Relaxed structures: Ag3In

In Ag3In, one Ag atom in 24 was replaced by Y or Rh. All runs used one cell of 32 atoms, in which the atoms and the lattice relaxed.

Y substituting for Ag in Ag3In (Pm-3m), 1 in 24, relaxed in r2SCAN:
{"group": "P4/mmm", "cell": {"a": 8.442, "c": 8.444}, "sites": [["Ag", "1b", 0, 0, 0.5], ["Ag", "1c", 0.5, 0.5, 0], ["Ag", "1d", 0.5, 0.5, 0.5], ["Ag", "2e", 0, 0.5, 0.5], ["Ag", "2f", 0, 0.5, 0], ["Ag", "8s", 0, 0.2569, 0.2556], ["Ag", "8t", 0.2514, 0.5, 0.2526], ["In", "4j", 0.2597, 0.2597, 0], ["In", "4k", 0.2503, 0.2503, 0.5], ["Y", "1a", 0, 0, 0]]}

Y substituting for Ag in Ag3In (Pm-3m), 1 in 24, relaxed in PBEsol:
{"group": "P4/mmm", "cell": {"a": 8.354, "c": 8.325}, "sites": [["Ag", "1b", 0, 0, 0.5], ["Ag", "1c", 0.5, 0.5, 0], ["Ag", "1d", 0.5, 0.5, 0.5], ["Ag", "2e", 0, 0.5, 0.5], ["Ag", "2f", 0, 0.5, 0], ["Ag", "8s", 0, 0.2566, 0.2548], ["Ag", "8t", 0.2511, 0.5, 0.2526], ["In", "4j", 0.2592, 0.2592, 0], ["In", "4k", 0.2502, 0.2502, 0.5], ["Y", "1a", 0, 0, 0]]}

Y substituting for Ag in Ag3In (Pm-3m), 1 in 24, relaxed in HSE06:
{"group": "P4/mmm", "cell": {"a": 8.478, "c": 8.535}, "sites": [["Ag", "1b", 0, 0, 0.5], ["Ag", "1c", 0.5, 0.5, 0], ["Ag", "1d", 0.5, 0.5, 0.5], ["Ag", "2e", 0, 0.5, 0.5], ["Ag", "2f", 0, 0.5, 0], ["Ag", "8s", 0, 0.2563, 0.2554], ["Ag", "8t", 0.2511, 0.5, 0.2524], ["In", "4j", 0.2598, 0.2598, 0], ["In", "4k", 0.2505, 0.2505, 0.5], ["Y", "1a", 0, 0, 0]]}

Rh substituting for Ag in Ag3In (Pm-3m), 1 in 24, relaxed in r2SCAN:
{"group": "P4/mmm", "cell": {"a": 8.307, "c": 8.426}, "sites": [["Ag", "1b", 0, 0, 0.5], ["Ag", "1c", 0.5, 0.5, 0], ["Ag", "1d", 0.5, 0.5, 0.5], ["Ag", "2e", 0, 0.5, 0.5], ["Ag", "2f", 0, 0.5, 0], ["Ag", "8s", 0, 0.2485, 0.2538], ["Ag", "8t", 0.2502, 0.5, 0.2452], ["In", "4j", 0.2382, 0.2382, 0], ["In", "4k", 0.2527, 0.2527, 0.5], ["Rh", "1a", 0, 0, 0]]}

Rh substituting for Ag in Ag3In (Pm-3m), 1 in 24, relaxed in PBEsol:
{"group": "P4/mmm", "cell": {"a": 8.222, "c": 8.325}, "sites": [["Ag", "1b", 0, 0, 0.5], ["Ag", "1c", 0.5, 0.5, 0], ["Ag", "1d", 0.5, 0.5, 0.5], ["Ag", "2e", 0, 0.5, 0.5], ["Ag", "2f", 0, 0.5, 0], ["Ag", "8s", 0, 0.2487, 0.2532], ["Ag", "8t", 0.2502, 0.5, 0.2459], ["In", "4j", 0.2401, 0.2401, 0], ["In", "4k", 0.2523, 0.2523, 0.5], ["Rh", "1a", 0, 0, 0]]}

Rh substituting for Ag in Ag3In (Pm-3m), 1 in 24, relaxed in r2SCAN+rVV10:
{"group": "P4/mmm", "cell": {"a": 8.256, "c": 8.362}, "sites": [["Ag", "1b", 0, 0, 0.5], ["Ag", "1c", 0.5, 0.5, 0], ["Ag", "1d", 0.5, 0.5, 0.5], ["Ag", "2e", 0, 0.5, 0.5], ["Ag", "2f", 0, 0.5, 0], ["Ag", "8s", 0, 0.2487, 0.2536], ["Ag", "8t", 0.2502, 0.5, 0.2455], ["In", "4j", 0.2391, 0.2391, 0], ["In", "4k", 0.2526, 0.2526, 0.5], ["Rh", "1a", 0, 0, 0]]}

Rh substituting for Ag in Ag3In (Pm-3m), 1 in 24, relaxed in HSE06:
{"group": "P4/mmm", "cell": {"a": 8.351, "c": 8.484}, "sites": [["Ag", "1b", 0, 0, 0.5], ["Ag", "1c", 0.5, 0.5, 0], ["Ag", "1d", 0.5, 0.5, 0.5], ["Ag", "2e", 0, 0.5, 0.5], ["Ag", "2f", 0, 0.5, 0], ["Ag", "8s", 0, 0.2483, 0.2541], ["Ag", "8t", 0.2501, 0.5, 0.245], ["In", "4j", 0.2361, 0.2361, 0], ["In", "4k", 0.2531, 0.2531, 0.5], ["Rh", "1a", 0, 0, 0]]}
